Relaxed structures: Ga2Se2Te

In Ga2Se2Te, every Ga atom was replaced by Al or Sb. Each began in the structure of Ga2Se2Te, and the atoms and the lattice relaxed within its symmetry.

Al2Se2Te (R3m), held on the lattice of Ga2Se2Te, relaxed in PBE+D3(BJ) (VASP):
{"group": "R3m", "cell": {"a": 3.753, "c": 28.288}, "sites": [["Al", "3a", 0, 0, 0.3909], ["Al", "3a", 0, 0, 0.6032], ["Se", "3a", 0, 0, 0.7666], ["Se", "3a", 0, 0, 0.9952], ["Te", "3a", 0, 0, 0.215]]}
